Relaxed structures: Mn2Al

In Mn2Al, one Mn atom in 18 was replaced by Mg, Co or Re. All runs used one cell of 27 atoms, in which the atoms and the lattice relaxed.

Mn2Al (I4/mmm), relaxed in r2SCAN+rVV10:
{"group": "I4/mmm", "cell": {"a": 2.769, "c": 8.782}, "sites": [["Al", "2a", 0, 0, 0], ["Mn", "4e", 0, 0, 0.3226]]}

Mg substituting for Mn in Mn2Al (I4/mmm), 1 in 18, relaxed in r2SCAN:
{"group": "I4mm", "cell": {"a": 8.459, "c": 8.743}, "sites": [["Al", "2a", 0, 0, 0.6711], ["Al", "8c", 0.1715, 0.1715, 0.1689], ["Al", "8d", 0, 0.3327, 0.6668], ["Mg", "2a", 0, 0, 0.9907], ["Mn", "2a", 0, 0, 0.3461], ["Mn", "8c", 0.1648, 0.1648, 0.4897], ["Mn", "8c", 0.1735, 0.1735, 0.8439], ["Mn", "8d", 0, 0.3317, 0.3446], ["Mn", "8d", 0, 0.3358, 0.9842]]}

Mg substituting for Mn in Mn2Al (I4/mmm), 1 in 18, relaxed in PBEsol:
{"group": "I4mm", "cell": {"a": 8.416, "c": 8.766}, "sites": [["Al", "2a", 0, 0, 0.6715], ["Al", "8c", 0.1709, 0.1709, 0.1685], ["Al", "8d", 0, 0.3331, 0.6671], ["Mg", "2a", 0, 0, 0.9893], ["Mn", "2a", 0, 0, 0.3458], ["Mn", "8c", 0.1647, 0.1647, 0.4907], ["Mn", "8c", 0.1739, 0.1739, 0.8432], ["Mn", "8d", 0, 0.3311, 0.3443], ["Mn", "8d", 0, 0.3364, 0.9846]]}

Mg substituting for Mn in Mn2Al (I4/mmm), 1 in 18, relaxed in r2SCAN+rVV10:
{"group": "I4mm", "cell": {"a": 8.441, "c": 8.725}, "sites": [["Al", "2a", 0, 0, 0.6711], ["Al", "8c", 0.1714, 0.1714, 0.1689], ["Al", "8d", 0, 0.3328, 0.6668], ["Mg", "2a", 0, 0, 0.9908], ["Mn", "2a", 0, 0, 0.3461], ["Mn", "8c", 0.1649, 0.1649, 0.4898], ["Mn", "8c", 0.1734, 0.1734, 0.8438], ["Mn", "8d", 0, 0.3317, 0.3445], ["Mn", "8d", 0, 0.3358, 0.9843]]}

Mg substituting for Mn in Mn2Al (I4/mmm), 1 in 18, relaxed in HSE06:
{"group": "I4mm", "cell": {"a": 8.502, "c": 8.595}, "sites": [["Al", "2a", 0, 0, 0.6688], ["Al", "8c", 0.1759, 0.1759, 0.1704], ["Al", "8d", 0, 0.3347, 0.6657], ["Mg", "2a", 0, 0, 0.9982], ["Mn", "2a", 0, 0, 0.3537], ["Mn", "8c", 0.1635, 0.1635, 0.4863], ["Mn", "8c", 0.1698, 0.1698, 0.8455], ["Mn", "8d", 0, 0.3297, 0.9798], ["Mn", "8d", 0, 0.3316, 0.3472]]}

Co substituting for Mn in Mn2Al (I4/mmm), 1 in 18, relaxed in r2SCAN:
{"group": "I4mm", "cell": {"a": 8.31, "c": 8.82}, "sites": [["Al", "2a", 0, 0, 0.6674], ["Al", "8c", 0.1668, 0.1668, 0.1665], ["Al", "8d", 0, 0.3332, 0.666], ["Co", "2a", 0, 0, 0.0031], ["Mn", "2a", 0, 0, 0.3456], ["Mn", "8c", 0.1671, 0.1671, 0.4891], ["Mn", "8c", 0.1673, 0.1673, 0.8428], ["Mn", "8d", 0, 0.3322, 0.9875], ["Mn", "8d", 0, 0.3332, 0.344]]}

Co substituting for Mn in Mn2Al (I4/mmm), 1 in 18, relaxed in PBEsol:
{"group": "I4mm", "cell": {"a": 8.254, "c": 8.874}, "sites": [["Al", "2a", 0, 0, 0.6662], ["Al", "8c", 0.1669, 0.1669, 0.1669], ["Al", "8d", 0, 0.3333, 0.6659], ["Co", "2a", 0, 0, 0.0029], ["Mn", "2a", 0, 0, 0.3448], ["Mn", "8c", 0.1666, 0.1666, 0.8422], ["Mn", "8c", 0.1673, 0.1673, 0.4898], ["Mn", "8d", 0, 0.3322, 0.9885], ["Mn", "8d", 0, 0.3334, 0.3433]]}

Co substituting for Mn in Mn2Al (I4/mmm), 1 in 18, relaxed in r2SCAN+rVV10:
{"group": "I4mm", "cell": {"a": 8.292, "c": 8.803}, "sites": [["Al", "2a", 0, 0, 0.6673], ["Al", "8c", 0.1669, 0.1669, 0.1666], ["Al", "8d", 0, 0.3332, 0.666], ["Co", "2a", 0, 0, 0.0031], ["Mn", "2a", 0, 0, 0.3453], ["Mn", "8c", 0.167, 0.167, 0.4892], ["Mn", "8c", 0.1672, 0.1672, 0.8428], ["Mn", "8d", 0, 0.3321, 0.9877], ["Mn", "8d", 0, 0.3333, 0.3439]]}

Co substituting for Mn in Mn2Al (I4/mmm), 1 in 18, relaxed in HSE06:
{"group": "I4mm", "cell": {"a": 8.354, "c": 8.64}, "sites": [["Al", "2a", 0, 0, 0.6742], ["Al", "8c", 0.1663, 0.1663, 0.1644], ["Al", "8d", 0, 0.3328, 0.6666], ["Co", "2a", 0, 0, 0.003], ["Mn", "2a", 0, 0, 0.3488], ["Mn", "8c", 0.1659, 0.1659, 0.4863], ["Mn", "8c", 0.17, 0.17, 0.8451], ["Mn", "8d", 0, 0.3318, 0.3467], ["Mn", "8d", 0, 0.3338, 0.9844]]}

Re substituting for Mn in Mn2Al (I4/mmm), 1 in 18, relaxed in r2SCAN:
{"group": "I4mm", "cell": {"a": 8.369, "c": 8.856}, "sites": [["Al", "2a", 0, 0, 0.6647], ["Al", "8c", 0.1694, 0.1694, 0.17], ["Al", "8d", 0, 0.3339, 0.6661], ["Mn", "2a", 0, 0, 0.3455], ["Mn", "8c", 0.1666, 0.1666, 0.488], ["Mn", "8c", 0.169, 0.169, 0.8407], ["Mn", "8d", 0, 0.3344, 0.3449], ["Mn", "8d", 0, 0.3345, 0.99], ["Re", "2a", 0, 0, 0.9908]]}

Re substituting for Mn in Mn2Al (I4/mmm), 1 in 18, relaxed in PBEsol:
{"group": "I4mm", "cell": {"a": 8.32, "c": 8.899}, "sites": [["Al", "2a", 0, 0, 0.665], ["Al", "8c", 0.1691, 0.1691, 0.1701], ["Al", "8d", 0, 0.3339, 0.666], ["Mn", "2a", 0, 0, 0.345], ["Mn", "8c", 0.1666, 0.1666, 0.4888], ["Mn", "8c", 0.1692, 0.1692, 0.8403], ["Mn", "8d", 0, 0.3343, 0.3445], ["Mn", "8d", 0, 0.3346, 0.9902], ["Re", "2a", 0, 0, 0.9906]]}

Re substituting for Mn in Mn2Al (I4/mmm), 1 in 18, relaxed in r2SCAN+rVV10:
{"group": "I4mm", "cell": {"a": 8.353, "c": 8.836}, "sites": [["Al", "2a", 0, 0, 0.6648], ["Al", "8c", 0.1694, 0.1694, 0.17], ["Al", "8d", 0, 0.3339, 0.6661], ["Mn", "2a", 0, 0, 0.3453], ["Mn", "8c", 0.1666, 0.1666, 0.4881], ["Mn", "8c", 0.169, 0.169, 0.8407], ["Mn", "8d", 0, 0.3343, 0.3448], ["Mn", "8d", 0, 0.3345, 0.99], ["Re", "2a", 0, 0, 0.9908]]}

Re substituting for Mn in Mn2Al (I4/mmm), 1 in 18, relaxed in HSE06:
{"group": "I4mm", "cell": {"a": 8.401, "c": 8.689}, "sites": [["Al", "2a", 0, 0, 0.6623], ["Al", "8c", 0.1705, 0.1705, 0.1715], ["Al", "8d", 0, 0.3345, 0.6653], ["Mn", "2a", 0, 0, 0.3475], ["Mn", "8c", 0.1676, 0.1676, 0.4851], ["Mn", "8c", 0.1677, 0.1677, 0.8431], ["Mn", "8d", 0, 0.333, 0.9876], ["Mn", "8d", 0, 0.3349, 0.3476], ["Re", "2a", 0, 0, 0.9895]]}
